Relaxed structures: Al3B3P4As2

In Al3B3P4As2, one Al atom in 6 (site 1 of 3) was replaced by Ni, Cd or In. All runs used one cell of 24 atoms, in which the atoms and the lattice relaxed.

Al3B3P4As2 (Cm), relaxed in r2SCAN:
{"group": "Cm", "cell": {"a": 18.967, "b": 3.579, "c": 6.243, "beta": 108.84}, "sites": [["Al", "2a", 0.1659, 0, 0.8236], ["Al", "2a", 0.3384, 0.5, 0.1825], ["Al", "2a", 0.3384, 0, 0.6648], ["As", "2a", 0.1185, 0, 0.1395], ["As", "2a", 0.2723, 0.5, 0.4442], ["B", "2a", 0.0025, 0, 0.0058], ["B", "2a", 0.007, 0.5, 0.501], ["B", "2a", 0.1543, 0.5, 0.3317], ["P", "2a", 0.1167, 0.5, 0.5897], ["P", "2a", 0.2946, 0, 0.9601], ["P", "2a", 0.4696, 0.5, 0.3071], ["P", "2a", 0.4717, 0, 0.8001]]}

Al3B3P4As2 (Cm), relaxed in r2SCAN+rVV10:
{"group": "Cm", "cell": {"a": 18.946, "b": 3.571, "c": 6.228, "beta": 108.83}, "sites": [["Al", "2a", 0.1662, 0, 0.8239], ["Al", "2a", 0.3385, 0, 0.6642], ["Al", "2a", 0.3386, 0.5, 0.1833], ["As", "2a", 0.1183, 0, 0.1392], ["As", "2a", 0.272, 0.5, 0.4439], ["B", "2a", 0.0024, 0, 0.0055], ["B", "2a", 0.007, 0.5, 0.5013], ["B", "2a", 0.1541, 0.5, 0.3313], ["P", "2a", 0.1167, 0.5, 0.5899], ["P", "2a", 0.2948, 0, 0.9601], ["P", "2a", 0.4697, 0.5, 0.3074], ["P", "2a", 0.4718, 0, 0.7999]]}

Ni substituting for Al (site 1 of 3) in Al3B3P4As2 (Cm), 1 in 6, relaxed in r2SCAN:
24
Lattice="0.0006 -6.9687 0.0016 -2.0807 3.4831 5.7707 -7.5216 1.7448 -5.8569" pbc="T T T"
P -7.709 -1.74 -3.713
P -7.719 1.744 -3.722
Al -5.494 -1.71 -2.934
Al -5.5 1.712 -2.939
P -8.785 -0.001 -0.894
P -8.722 3.488 -0.853
As -2.045 -3.484 -0.572
As -4.998 -1.825 -0.571
As -2.079 0.002 -0.586
As -5.003 1.827 -0.571
Ni -6.526 -3.482 -0.259
Al -6.532 -0.004 -0.12
B -0.041 -3.463 0.014
B -0.058 -0.022 0.004
B -3.01 -5.22 0.121
B -3.007 -1.748 0.117
P -6.382 3.484 1.883
P -2.96 -1.749 2.061
P -6.397 -0.001 2.115
P -2.951 1.751 2.066
Al -4.255 -3.486 2.797
B -1.143 -1.745 2.832
Al -4.204 0.004 2.817
B -1.138 1.743 2.861

Ni substituting for Al (site 1 of 3) in Al3B3P4As2 (Cm), 1 in 6, relaxed in PBEsol:
24
Lattice="-0.0004 -6.8818 0.001 -2.0452 3.4398 5.7242 -7.5535 1.7214 -5.8663" pbc="T T T"
P -7.751 1.72 -3.753
P -7.74 -1.718 -3.746
Al -5.539 -1.676 -2.915
Al -5.546 1.674 -2.918
P -8.792 -0.002 -0.954
P -8.704 3.444 -0.921
As -2.02 -3.441 -0.577
As -4.957 -1.811 -0.566
As -2.055 0.001 -0.584
As -4.968 1.811 -0.563
Ni -6.532 -3.434 -0.352
Al -6.538 -0.008 -0.186
B -0.019 -3.418 0.007
B -0.04 -0.022 -0.001
B -2.988 -5.153 0.117
B -2.982 -1.728 0.115
P -6.384 3.439 1.782
P -2.94 -1.734 2.043
P -2.926 1.736 2.045
P -6.412 -0.004 2.054
B -1.134 -1.723 2.811
Al -4.227 0.006 2.771
B -1.124 1.722 2.838
Al -4.293 3.436 2.761

Ni substituting for Al (site 1 of 3) in Al3B3P4As2 (Cm), 1 in 6, relaxed in r2SCAN+rVV10:
24
Lattice="0.0007 -6.9462 0.0017 -2.0752 3.4718 5.7575 -7.5168 1.7393 -5.8491" pbc="T T T"
P -7.704 -1.734 -3.71
P -7.714 1.739 -3.718
Al -5.493 -1.702 -2.927
Al -5.5 1.704 -2.931
P -8.775 0 -0.897
P -8.71 3.477 -0.858
As -2.039 -3.473 -0.572
As -4.987 -1.818 -0.571
As -2.073 0.002 -0.586
As -4.993 1.82 -0.57
Ni -6.519 -3.469 -0.273
Al -6.526 -0.004 -0.126
B -0.037 -3.452 0.015
B -0.055 -0.022 0.004
B -3.004 -5.204 0.121
B -3.001 -1.742 0.116
P -6.378 3.473 1.866
P -2.955 -1.744 2.057
P -6.393 -0.001 2.107
P -2.946 1.747 2.062
Al -4.259 -3.475 2.79
B -1.142 -1.739 2.827
Al -4.204 0.004 2.809
B -1.136 1.738 2.856

Ni substituting for Al (site 1 of 3) in Al3B3P4As2 (Cm), 1 in 6, relaxed in HSE06:
24
Lattice="-0.0087 -6.9093 -0.0054 -2.072 3.4564 5.7486 -7.5463 1.714 -5.8443" pbc="T T T"
P -7.741 -1.746 -3.71
P -7.749 1.71 -3.716
Al -5.52 -1.694 -2.926
Al -5.53 1.691 -2.927
P -8.807 -0.022 -0.904
P -8.752 3.433 -0.866
As -2.042 -3.463 -0.572
As -4.976 -1.827 -0.56
As -2.074 0.002 -0.582
As -5.002 1.813 -0.564
Ni -6.552 -3.43 -0.308
Al -6.548 -0.019 -0.135
B -0.045 -3.444 0.01
B -0.06 -0.028 0.003
B -3.024 -5.177 0.111
B -2.998 -1.738 0.116
P -6.389 3.46 1.843
P -2.953 -1.737 2.05
P -6.416 -0.003 2.095
P -2.947 1.739 2.054
Al -4.288 -3.456 2.778
B -1.145 -1.734 2.825
Al -4.226 0.003 2.799
B -1.143 1.723 2.854

Cd substituting for Al (site 1 of 3) in Al3B3P4As2 (Cm), 1 in 6, relaxed in r2SCAN:
24
Lattice="-0.0004 -7.0699 0.0001 -2.1111 3.5348 5.8674 -7.5985 1.7669 -5.9417" pbc="T T T"
P -7.789 -1.768 -3.771
P -7.784 1.764 -3.768
Al -5.536 1.745 -2.954
Al -5.53 -1.751 -2.95
P -9.011 3.531 -0.952
P -8.858 -0.001 -0.901
As -2.099 -3.552 -0.585
As -4.961 -1.694 -0.632
As -2.061 0.017 -0.58
As -4.992 1.702 -0.639
Cd -6.703 3.549 -0.244
Al -6.57 -0.003 -0.079
B -0.092 -3.534 -0.01
B -0.075 -0.001 -0.002
B -3.047 -5.316 0.107
B -3.006 -1.754 0.128
P -2.981 -1.765 2.092
P -3.011 1.763 2.059
P -6.478 -0.005 2.171
P -6.428 3.534 2.175
Al -4.24 -3.534 2.872
B -1.152 -1.767 2.866
Al -4.255 -0.003 2.864
B -1.203 1.764 2.851

Cd substituting for Al (site 1 of 3) in Al3B3P4As2 (Cm), 1 in 6, relaxed in PBEsol:
24
Lattice="0 -7.0003 0.0031 -2.0783 3.4976 5.8168 -7.6182 1.7524 -5.9424" pbc="T T T"
P -7.816 -1.749 -3.786
P -7.814 1.748 -3.786
Al -5.565 -1.716 -2.943
Al -5.575 1.707 -2.948
P -8.995 3.498 -0.999
P -8.86 0 -0.944
As -2.082 -3.515 -0.579
As -4.901 -1.639 -0.646
As -2.044 0.014 -0.575
As -4.944 1.659 -0.649
Cd -6.663 -3.471 -0.377
Al -6.582 -0.003 -0.11
B -0.076 -3.5 -0.002
B -0.057 -0.001 0.002
B -3.018 -5.263 0.112
B -2.973 -1.739 0.138
P -2.993 1.749 2.046
P -6.43 3.495 2.035
P -2.965 -1.755 2.085
P -6.482 -0.01 2.137
Al -4.269 -3.502 2.833
Al -4.26 -0.003 2.825
B -1.192 1.746 2.833
B -1.145 -1.753 2.854

Cd substituting for Al (site 1 of 3) in Al3B3P4As2 (Cm), 1 in 6, relaxed in r2SCAN+rVV10:
24
Lattice="-0.0006 -7.0488 0.0011 -2.1041 3.5234 5.8507 -7.594 1.7622 -5.9328" pbc="T T T"
P -7.784 -1.762 -3.765
P -7.78 1.759 -3.764
Al -5.538 1.738 -2.95
Al -5.531 -1.742 -2.942
P -9.001 3.521 -0.957
P -8.849 -0.001 -0.905
As -2.094 -3.541 -0.584
As -4.949 -1.688 -0.629
As -2.056 0.017 -0.58
As -4.98 1.692 -0.642
Cd -6.691 3.537 -0.265
Al -6.565 -0.003 -0.086
B -0.089 -3.524 -0.008
B -0.072 -0.001 -0.001
B -3.04 -5.3 0.107
B -2.997 -1.749 0.128
P -2.976 -1.76 2.088
P -3.006 1.758 2.054
P -6.473 -0.004 2.162
P -6.422 3.522 2.152
B -1.2 1.758 2.844
Al -4.241 -3.524 2.861
B -1.15 -1.762 2.861
Al -4.253 -0.003 2.854

Cd substituting for Al (site 1 of 3) in Al3B3P4As2 (Cm), 1 in 6, relaxed in HSE06:
24
Lattice="-0.0001 -7.0342 -0.0002 -2.1065 3.5173 5.8512 -7.6012 1.758 -5.932" pbc="T T T"
P -7.798 -1.758 -3.767
P -7.793 1.756 -3.765
Al -5.537 -1.733 -2.944
Al -5.544 1.728 -2.95
P -9.014 3.514 -0.96
P -8.866 -0.001 -0.907
As -2.096 -3.532 -0.58
As -4.944 -1.674 -0.631
As -2.056 0.016 -0.574
As -4.974 1.68 -0.641
Cd -6.698 3.528 -0.272
Al -6.582 -0.003 -0.076
B -0.091 -3.517 -0.009
B -0.072 0 -0.001
B -3.036 -5.29 0.107
B -2.995 -1.744 0.13
P -2.977 -1.757 2.088
P -3.006 1.756 2.054
P -6.426 3.517 2.142
P -6.481 -0.003 2.169
B -1.201 1.756 2.844
Al -4.246 -3.516 2.861
B -1.151 -1.758 2.862
Al -4.257 -0.002 2.853

In substituting for Al (site 1 of 3) in Al3B3P4As2 (Cm), 1 in 6, relaxed in r2SCAN:
24
Lattice="0.0006 -7.1945 0.0002 -2.1138 3.5972 5.9023 -7.5041 1.7996 -5.9403" pbc="T T T"
P -7.7 -1.797 -3.759
P -7.697 1.798 -3.757
Al -5.455 -1.795 -2.944
Al -5.459 1.795 -2.948
P -8.76 0.001 -0.876
P -8.898 3.597 -0.912
As -2.083 -3.609 -0.58
As -4.945 -1.714 -0.639
As -2.057 0.011 -0.572
As -4.966 1.72 -0.646
In -6.54 3.605 -0.165
Al -6.468 -0.001 -0.081
B -0.083 -3.604 0.002
B -0.069 0.006 0.008
B -3.017 -5.402 0.122
B -2.989 -1.794 0.137
P -2.984 -1.796 2.104
P -3.008 1.796 2.083
P -6.449 -0.001 2.177
P -6.421 3.598 2.243
Al -4.209 -3.595 2.902
B -1.162 -1.798 2.882
Al -4.233 -0.003 2.889
B -1.197 1.797 2.863

In substituting for Al (site 1 of 3) in Al3B3P4As2 (Cm), 1 in 6, relaxed in PBEsol:
24
Lattice="0.0086 -7.127 0.0035 -2.087 3.5631 5.8472 -7.5292 1.7937 -5.9347" pbc="T T T"
P -7.73 -1.784 -3.769
P -7.735 1.78 -3.765
Al -5.48 -1.796 -2.974
Al -5.514 1.741 -2.91
P -8.901 3.571 -0.957
P -8.764 0.005 -0.916
As -4.838 -1.578 -0.699
As -2.06 -3.589 -0.573
As -2.046 -0.001 -0.564
As -4.958 1.773 -0.617
In -6.517 -3.412 -0.274
Al -6.476 0.036 -0.119
B -0.06 -3.581 0.007
B -0.055 0.002 0.011
B -2.994 -5.358 0.122
B -2.945 -1.796 0.148
P -2.966 -1.799 2.096
P -6.454 -0.049 2.132
P -2.995 1.769 2.063
P -6.431 3.56 2.129
Al -4.239 -0.016 2.846
B -1.191 1.769 2.846
B -1.151 -1.794 2.869
Al -4.239 3.548 2.86

In substituting for Al (site 1 of 3) in Al3B3P4As2 (Cm), 1 in 6, relaxed in r2SCAN+rVV10:
24
Lattice="0.0007 -7.1755 0.0004 -2.1072 3.5877 5.8862 -7.4983 1.795 -5.9306" pbc="T T T"
P -7.695 -1.792 -3.753
P -7.692 1.793 -3.751
Al -5.454 -1.79 -2.938
Al -5.459 1.789 -2.942
P -8.749 0.001 -0.88
P -8.887 3.588 -0.916
As -2.077 -3.6 -0.58
As -4.93 -1.706 -0.639
As -2.052 0.011 -0.572
As -4.954 1.715 -0.646
In -6.531 3.598 -0.18
Al -6.461 -0.001 -0.089
B -0.079 -3.595 0.003
B -0.066 0.007 0.009
B -3.009 -5.387 0.122
B -2.98 -1.79 0.137
P -2.979 -1.792 2.1
P -3.003 1.791 2.078
P -6.443 -0.002 2.166
P -6.415 3.588 2.226
Al -4.208 -3.586 2.892
B -1.16 -1.794 2.877
Al -4.231 -0.004 2.879
B -1.194 1.792 2.858

In substituting for Al (site 1 of 3) in Al3B3P4As2 (Cm), 1 in 6, relaxed in HSE06:
24
Lattice="-0.0003 -7.1696 -0.0002 -2.1049 3.5849 5.883 -7.5011 1.792 -5.9303" pbc="T T T"
P -7.703 -1.792 -3.757
P -7.7 1.791 -3.755
Al -5.459 -1.79 -2.937
Al -5.463 1.787 -2.941
P -8.757 0 -0.885
P -8.888 3.584 -0.922
As -2.078 -3.596 -0.577
As -4.93 -1.708 -0.638
As -2.052 0.011 -0.567
As -4.949 1.712 -0.644
In -6.531 3.591 -0.179
Al -6.463 -0.002 -0.092
B -0.079 -3.592 0
B -0.065 0.007 0.007
B -3.005 -5.382 0.12
B -2.978 -1.788 0.134
P -2.977 -1.791 2.096
P -2.999 1.79 2.075
P -6.443 -0.002 2.162
P -6.416 3.584 2.223
Al -4.208 -3.583 2.889
B -1.158 -1.792 2.875
Al -4.229 -0.003 2.874
B -1.191 1.791 2.856
